Relaxed structures: ZrPtSi

Biaxial strain was applied to ZrPtSi in the (001) plane. Positive strain is tensile. The atoms and the rest of the lattice relaxed, so that the only stress is the imposed one.

ZrPtSi (Pnma), -3% biaxial strain in the (001) plane, relaxed in PBEsol:
{"group": "Pnma", "cell": {"a": 6.385, "b": 3.769, "c": 7.71}, "sites": [["Pt", "4c", 0.1458, 0.75, 0.4336], ["Si", "4c", 0.2363, 0.25, 0.6232], ["Zr", "4c", 0.0285, 0.75, 0.8244]]}

ZrPtSi (Pnma), -1.5% biaxial strain in the (001) plane, relaxed in PBEsol:
{"group": "Pnma", "cell": {"a": 6.484, "b": 3.827, "c": 7.618}, "sites": [["Pt", "4c", 0.1454, 0.75, 0.4352], ["Si", "4c", 0.2364, 0.25, 0.6229], ["Zr", "4c", 0.0267, 0.75, 0.8233]]}

ZrPtSi (Pnma), +3% biaxial strain in the (001) plane, relaxed in PBEsol:
{"group": "Pnma", "cell": {"a": 6.78, "b": 4.002, "c": 7.39}, "sites": [["Pt", "4c", 0.1447, 0.75, 0.4384], ["Si", "4c", 0.2364, 0.25, 0.6207], ["Zr", "4c", 0.0205, 0.75, 0.82]]}

ZrPtSi (Pnma), +3% biaxial strain in the (001) plane, other dimensions held, relaxed in PBEsol:
{"group": "Pnma", "cell": {"a": 6.78, "b": 4.002, "c": 7.535}, "sites": [["Pt", "4c", 0.1446, 0.75, 0.4374], ["Si", "4c", 0.2364, 0.25, 0.6207], ["Zr", "4c", 0.022, 0.75, 0.8202]]}
